Relaxed structures: Sr2SiO4

Films of Sr2SiO4 with (001) faces were cut to different thicknesses. Each has the bulk's composition, and bare surfaces. Indices refer to the conventional cell of the ordered crystal (Fddd). The in-plane lattice was held at the bulk's, and all atoms relaxed.

The (001) surface of Sr2SiO4 (Fddd), 6.4 Å film, relaxed in HSE06:
14
Lattice="6.0311 -0.0069 0 -2.6185 5.4331 0 0 0 17.9593" pbc="T T F"
O -0.358 1.395 6.598
O 3.771 4.032 6.598
Si 0 0 7.362
Sr 3.353 1.749 7.414
Sr 0.06 3.677 7.414
O 1.387 0.305 8.233
O 2.026 5.121 8.233
O 3.335 2.404 9.726
O 0.078 3.022 9.726
Sr 1.369 0.961 10.546
Sr 2.044 4.465 10.546
Si -1.309 2.717 10.598
O 5.08 1.315 11.361
O -1.668 4.111 11.361

The (001) surface of Sr2SiO4 (Fddd), 6.4 Å film, relaxed in PBEsol:
14
Lattice="5.9962 0 0 -2.5971 5.4046 0 0 0 17.9593" pbc="T T F"
O -0.357 1.402 6.604
O 3.756 4.002 6.604
Si 0 0 7.373
Sr 3.329 1.743 7.419
Sr 0.07 3.661 7.419
O 1.397 0.302 8.247
O 2.002 5.103 8.247
O 3.3 2.4 9.712
O 0.099 3.004 9.712
Sr 1.369 0.959 10.54
Sr 2.03 4.446 10.54
Si -1.299 2.702 10.587
O 5.055 1.3 11.355
O -1.656 4.105 11.355

The (001) surface of Sr2SiO4 (Fddd), 6.4 Å film, relaxed in r2SCAN:
14
Lattice="6.0172 -0.0018 0 -2.6078 5.4227 0 0 0 17.9593" pbc="T T F"
O -0.349 1.393 6.595
O 3.758 4.028 6.595
Si 0 0 7.369
Sr 3.334 1.75 7.404
Sr 0.075 3.671 7.404
O 1.388 0.298 8.244
O 2.022 5.123 8.244
O 3.326 2.412 9.716
O 0.084 3.009 9.716
Sr 1.379 0.959 10.555
Si -1.304 2.711 10.59
Sr 2.03 4.462 10.555
O 5.062 1.317 11.365
O -1.652 4.104 11.365

The (001) surface of Sr2SiO4 (Fddd), 9.7 Å film, relaxed in HSE06:
21
Lattice="6.0311 -0.0069 0 -2.6185 5.4331 0 0 0 21.179" pbc="T T F"
O -0.348 1.397 6.6
O 3.76 4.029 6.6
Si 0 0 7.369
Sr 3.355 1.742 7.397
Sr 0.057 3.685 7.397
O 1.396 0.293 8.231
O 2.017 5.133 8.231
O 3.361 2.427 9.718
O 0.052 2.999 9.718
Sr 1.409 1.007 10.589
Si -1.309 2.717 10.589
Sr 2.004 4.419 10.589
O 5.057 1.36 11.461
O -1.644 4.066 11.461
O 2.046 1.328 12.948
O 1.366 4.098 12.948
Sr 4.441 1.059 13.782
Si 1.706 2.713 13.809
Sr -1.029 4.368 13.782
O 0.296 2.421 14.579
O 3.116 3.005 14.579

The (001) surface of Sr2SiO4 (Fddd), 9.7 Å film, relaxed in PBEsol:
21
Lattice="5.9962 0 0 -2.5971 5.4046 0 0 0 21.179" pbc="T T F"
O -0.347 1.406 6.612
O 3.746 3.999 6.612
Si 0 0 7.386
Sr 3.331 1.736 7.411
Sr 0.068 3.668 7.411
O 1.406 0.29 8.25
O 1.993 5.115 8.25
O 3.327 2.42 9.715
O 0.072 2.984 9.715
Sr 1.406 1.002 10.589
Si -1.299 2.702 10.589
Sr 1.994 4.403 10.589
O 5.037 1.345 11.464
O -1.638 4.06 11.464
O 2.047 1.309 12.929
O 1.352 4.095 12.929
Sr 4.419 1.052 13.768
Si 1.7 2.702 13.793
Sr -1.02 4.353 13.768
O 0.282 2.406 14.567
O 3.117 2.999 14.567

The (001) surface of Sr2SiO4 (Fddd), 9.7 Å film, relaxed in r2SCAN:
21
Lattice="6.0172 -0.0018 0 -2.6078 5.4227 0 0 0 21.179" pbc="T T F"
O -0.34 1.396 6.591
O 3.749 4.025 6.591
Si 0 0 7.369
Sr 3.337 1.744 7.388
Sr 0.073 3.677 7.388
O 1.395 0.288 8.233
O 2.014 5.133 8.233
O 3.353 2.427 9.714
O 0.057 2.994 9.714
Sr 1.415 1.001 10.589
Si -1.304 2.711 10.589
Sr 1.994 4.42 10.589
O 5.048 1.361 11.465
O -1.639 4.06 11.465
O 2.05 1.328 12.946
O 1.36 4.093 12.946
Sr 4.44 1.051 13.791
Si 1.705 2.71 13.81
Sr -1.03 4.37 13.791
O 0.299 2.412 14.588
O 3.11 3.009 14.588

The (001) surface of Sr2SiO4 (Fddd), 12.9 Å film, relaxed in HSE06:
28
Lattice="6.0311 -0.0069 0 -2.6185 5.4331 0 0 0 24.3986" pbc="T T F"
O -0.351 1.397 6.59
O 3.763 4.029 6.59
Si 0 0 7.358
Sr 3.356 1.743 7.393
Sr 0.056 3.683 7.393
O 1.394 0.297 8.22
O 2.018 5.129 8.22
O 3.363 2.418 9.718
O 0.05 3.008 9.718
Sr 1.403 1.005 10.574
Si -1.309 2.717 10.595
Sr 2.009 4.421 10.574
O 5.07 1.358 11.457
O -1.657 4.068 11.457
O 2.054 1.362 12.941
O 1.359 4.064 12.941
Sr 4.419 1.001 13.825
Si 1.706 2.713 13.804
Sr -1.006 4.425 13.825
O 0.347 2.422 14.681
O 3.066 3.005 14.681
O 4.41 0.294 16.178
O -0.997 5.133 16.178
Si 3.016 -0.003 17.041
Sr 0.341 1.746 17.006
Sr 3.072 3.68 17.006
O 2.665 1.394 17.808
O 0.748 4.032 17.808

The (001) surface of Sr2SiO4 (Fddd), 12.9 Å film, relaxed in PBEsol:
28
Lattice="5.9962 0 0 -2.5971 5.4046 0 0 0 24.3986" pbc="T T F"
O -0.349 1.406 6.61
O 3.749 3.999 6.61
Si 0 0 7.381
Sr 3.332 1.737 7.414
Sr 0.067 3.667 7.414
O 1.405 0.294 8.246
O 1.994 5.111 8.246
O 3.329 2.411 9.721
O 0.071 2.994 9.721
Sr 1.4 0.999 10.581
Si -1.299 2.702 10.6
Sr 1.999 4.405 10.581
O 5.05 1.343 11.466
O -1.651 4.062 11.466
O 2.052 1.343 12.933
O 1.347 4.062 12.933
Sr 4.398 0.999 13.817
Si 1.7 2.702 13.798
Sr -0.999 4.405 13.817
O 0.33 2.411 14.678
O 3.069 2.994 14.678
O 4.403 0.294 16.153
O -1.004 5.111 16.153
Si 2.998 0 17.018
Sr 0.334 1.737 16.985
Sr 3.065 3.667 16.985
O 2.649 1.406 17.789
O 0.75 3.999 17.789

The (001) surface of Sr2SiO4 (Fddd), 12.9 Å film, relaxed in r2SCAN:
28
Lattice="6.0172 -0.0018 0 -2.6078 5.4227 0 0 0 24.3986" pbc="T T F"
O -0.342 1.396 6.579
O 3.752 4.025 6.579
Si 0 0 7.355
Sr 3.337 1.745 7.38
Sr 0.072 3.676 7.38
O 1.394 0.291 8.221
O 2.015 5.13 8.221
O 3.354 2.419 9.708
O 0.056 3.002 9.708
Sr 1.41 1 10.573
Si -1.304 2.711 10.587
Sr 1.999 4.421 10.573
O 5.059 1.359 11.455
O -1.65 4.062 11.455
O 2.051 1.36 12.944
O 1.359 4.061 12.944
Sr 4.419 0.999 13.825
Si 1.705 2.71 13.811
Sr -1.01 4.422 13.825
O 0.345 2.42 14.691
O 3.064 3.001 14.691
O 4.403 0.29 16.178
O -0.994 5.131 16.178
Si 3.009 -0.001 17.043
Sr 0.329 1.746 17.019
Sr 3.081 3.675 17.019
O 2.666 1.395 17.819
O 0.743 4.026 17.819

The (001) surface of Sr2SiO4 (Fddd), 16.1 Å film, relaxed in HSE06:
35
Lattice="6.0311 -0.0069 0 -2.6185 5.4331 0 0 0 27.6183" pbc="T T F"
O -0.35 1.397 6.584
O 3.763 4.029 6.584
Si 0 0 7.353
Sr 3.356 1.742 7.385
Sr 0.057 3.684 7.385
O 1.394 0.296 8.215
O 2.018 5.13 8.215
O 3.361 2.42 9.709
O 0.051 3.006 9.709
Sr 1.404 1.006 10.569
Si -1.309 2.717 10.583
Sr 2.009 4.42 10.569
O 5.066 1.358 11.447
O -1.653 4.068 11.447
O 2.045 1.36 12.941
O 1.367 4.067 12.941
Sr 4.418 1.008 13.809
Si 1.706 2.713 13.809
Sr -1.006 4.419 13.809
O 0.34 2.432 14.678
O 3.073 2.994 14.678
O 4.383 0.272 16.171
O -0.97 5.154 16.171
Si 3.016 -0.003 17.035
Sr 0.299 1.701 17.049
Sr 3.114 3.725 17.049
O 2.687 1.348 17.91
O 0.726 4.078 17.91
O -0.337 1.385 19.404
O 3.75 4.041 19.404
Sr 3.296 1.647 20.233
Sr 0.117 3.779 20.233
Si 0 0 20.266
O 1.411 0.29 21.034
O 2.002 5.136 21.034

The (001) surface of Sr2SiO4 (Fddd), 16.1 Å film, relaxed in PBEsol:
35
Lattice="5.9962 0 0 -2.5971 5.4046 0 0 0 27.6183" pbc="T T F"
O -0.349 1.406 6.61
O 3.748 3.999 6.61
Si 0 0 7.383
Sr 3.332 1.737 7.413
Sr 0.068 3.668 7.413
O 1.405 0.293 8.247
O 1.994 5.112 8.247
O 3.328 2.413 9.719
O 0.072 2.991 9.719
Sr 1.401 1.001 10.583
Si -1.299 2.702 10.596
Sr 1.999 4.404 10.583
O 5.047 1.342 11.462
O -1.647 4.062 11.462
O 2.043 1.34 12.939
O 1.356 4.065 12.939
Sr 4.398 1.005 13.809
Si 1.7 2.702 13.809
Sr -0.999 4.399 13.809
O 0.323 2.422 14.68
O 3.076 2.983 14.68
O 4.375 0.275 16.156
O -0.976 5.13 16.156
Si 2.998 0 17.022
Sr 0.295 1.696 17.035
Sr 3.104 3.709 17.035
O 2.665 1.36 17.9
O 0.734 4.044 17.9
O -0.345 1.393 19.371
O 3.744 4.011 19.371
Si 0 0 20.236
Sr 3.276 1.649 20.206
Sr 0.123 3.755 20.206
O 1.418 0.294 21.008
O 1.981 5.11 21.008

The (001) surface of Sr2SiO4 (Fddd), 16.1 Å film, relaxed in r2SCAN:
35
Lattice="6.0172 -0.0018 0 -2.6078 5.4227 0 0 0 27.6183" pbc="T T F"
O -0.342 1.396 6.57
O 3.751 4.025 6.57
Si 0 0 7.347
Sr 3.337 1.745 7.369
Sr 0.072 3.676 7.369
O 1.394 0.29 8.212
O 2.015 5.13 8.212
O 3.353 2.421 9.697
O 0.057 3 9.697
Sr 1.411 1.001 10.565
Si -1.304 2.711 10.575
Sr 1.999 4.42 10.565
O 5.056 1.358 11.443
O -1.647 4.063 11.443
O 2.043 1.357 12.938
O 1.366 4.064 12.938
Sr 4.418 1.004 13.809
Si 1.705 2.71 13.809
Sr -1.009 4.417 13.809
O 0.338 2.429 14.68
O 3.071 2.992 14.68
O 4.375 0.275 16.176
O -0.966 5.146 16.176
Si 3.009 -0.001 17.044
Sr 0.291 1.705 17.053
Sr 3.118 3.716 17.053
O 2.679 1.35 17.922
O 0.73 4.071 17.922
O -0.342 1.383 19.406
O 3.752 4.038 19.406
Sr 3.282 1.657 20.249
Sr 0.127 3.764 20.249
Si 0 0 20.272
O 1.406 0.297 21.048
O 2.003 5.124 21.048
